Crystal record: Y6NiPt3Ag6 (P-6)

This crystal was modelled from Y3Pt2Au3 (P-62m) by replacing Au by Ag, then replacing 25% of the Pt by Ni in an ordered pattern.

Method
Structure relaxed by r2SCAN in the program VASP. Relaxed separately: PBEsol (VASP) and the machine-learned potential SevenNet-0.

Computing times, on virtual CPUs of a shared Intel Xeon server
Method | k-points | One run
r2SCAN (VASP) | 5×5×4 | not given
r2SCAN (GPAW) | 5×5×4 | 4.9 min on 8 CPUs
PBEsol (VASP) | 5×5×4 | not given
SevenNet-0 | n/a | under 1 s on 1 CPU
One run is the wall time to compute the 16-atom cell from scratch, at fixed geometry with those k-points, plus any analysis of its bands, orbitals and charges, which differs between methods.

The properties listed below are for a state with no moment on Ni. The density of states is a broadened average over interpolated bands, and can be 20% or more from the value at the Fermi level itself.

Properties
Property | Method and value
Formation energy (eV/atom) | r2SCAN gives −0.692, PBEsol gives −0.640, SevenNet-0 gives −0.683
Volume per atom (Å³) | r2SCAN gives 21.48, PBEsol gives 20.74, SevenNet-0 gives 22.00
Bulk modulus (GPa) | SevenNet-0 gives 81
Density of states within 0.4 eV of E_F (states/eV per atom) | r2SCAN gives 0.56, PBEsol gives 0.59

It has no band gap in r2SCAN.

Stability
At 0 K, SevenNet-0 finds no imaginary vibration at the zone centre.

Structure
data_Y6NiPt3Ag6
_symmetry_space_group_name_H-M 'P-6'
_symmetry_Int_Tables_number 174
_cell_length_a 7.366
_cell_length_b 7.366
_cell_length_c 7.314
_cell_angle_alpha 90
_cell_angle_beta 90
_cell_angle_gamma 120
loop_
_atom_site_label
_atom_site_fract_x
_atom_site_fract_y
_atom_site_fract_z
Y1 0.5893 0.003 0.2473
Ni1 0.6667 0.3333 0
Pt1 0.6667 0.3333 0.5
Pt2 0.3333 0.6667 0
Pt3 0.3333 0.6667 0.5
Ag1 0.2334 0.0095 0
Ag2 0.0016 0.2246 0.5